Crystal record: Na2AgScCl6 (R-3)

Na2AgScCl6 was derived from Na3ScCl6 (R-3) by replacing 33.3% of the Na by Ag in an ordered pattern.

How was it computed?
Our DFT code relaxed the cell in r2SCAN, with our DFT code's soft PAW datasets, plane waves to 500 eV, Gaussian smearing of 0.02 eV. That geometry also served for the hybrid HSE06 (VASP). A copy was also relaxed with PBEsol (our DFT code).

Computing times, on virtual CPUs of a shared AMD EPYC server
Method | k-points | One run
r2SCAN (our DFT code) | 4×4×4 | 34 s on 1 CPU
PBEsol (our DFT code) | 4×4×4 | 20 s on 1 CPU
r2SCAN+D3(BJ)-ATM (our DFT code) | 4×4×4 | 17 s on 1 CPU
M06-2X (VASP) | 2×2×2 | not given
HSE06 (VASP) | 2×2×2 | not given
HSE06+BSE (VASP) | 4×4×4 | not given
One run is the wall time to compute the 10-atom cell from scratch, at fixed geometry with those k-points, plus any analysis of its bands, orbitals and charges, which differs between methods. The time of a method with +BSE in its name includes its semilocal bands and screening, but not the run whose gap it borrows.

Where are the atoms?
data_Na2AgScCl6
_symmetry_space_group_name_H-M 'R-3'
_symmetry_Int_Tables_number 148
_cell_length_a 6.887
_cell_length_b 6.887
_cell_length_c 17.848
_cell_angle_alpha 90
_cell_angle_beta 90
_cell_angle_gamma 120
loop_
_atom_site_label
_atom_site_fract_x
_atom_site_fract_y
_atom_site_fract_z
Ag1 0 0 0
Na1 0 0 0.2983
Cl1 0.0266 0.3898 0.2492
Sc1 0 0 0.5

What is known of its stability?
At 0 K, r2SCAN finds no imaginary vibration at the zone centre. Its r2SCAN energy of mixing from Na3ScCl6 and Ag3ScCl6 in the R-3 structure is +5 meV/atom.

What does the calculation predict?
Band gap (eV): r2SCAN gives 3.32, HSE06 gives 4.60, PBEsol gives 2.84
Formation energy (eV/atom): r2SCAN gives −1.938, PBEsol gives −1.699
Volume per atom (Å³): r2SCAN gives 24.44, PBEsol gives 23.82
Mean static permittivity: r2SCAN gives 8.1, PBEsol gives 9.2

In r2SCAN the gap is indirect; the valence edge is mainly Ag d and Cl p; the conduction edge is mainly Sc d. M06-2X typically makes a semiconductor's gap 2.3 eV too wide. The hybrid M06-2X in the program VASP disagrees on the band gap, giving 7.88 eV. Excitons were added by the Bethe-Salpeter equation (HSE06+BSE, in VASP), on PBEsol bands moved rigidly to the gap of HSE06. In tests, such excitons' binding energies lay up to 35% above those of published calculations. The ions are held still. In a polar crystal their screening weakens the real binding, at times severalfold if it is well under 1 eV. The equation's k-mesh and limited bands can put its refractive index 5% off, or 10% near the absorption edge. HSE06's gap is often 1 to 3 eV too narrow in a wide-gap crystal, and about 1 eV in a thin film, which puts the excitons too low by as much, and an index up to 15% too high. In HSE06+BSE, the lowest direct exciton's binding energy is 1.09 eV, the lowest bright exciton's energy is 3.84 eV and the mean refractive index at 589 nm is 1.98. The binding energy counts from the smallest direct gap, and that exciton is dark or weak.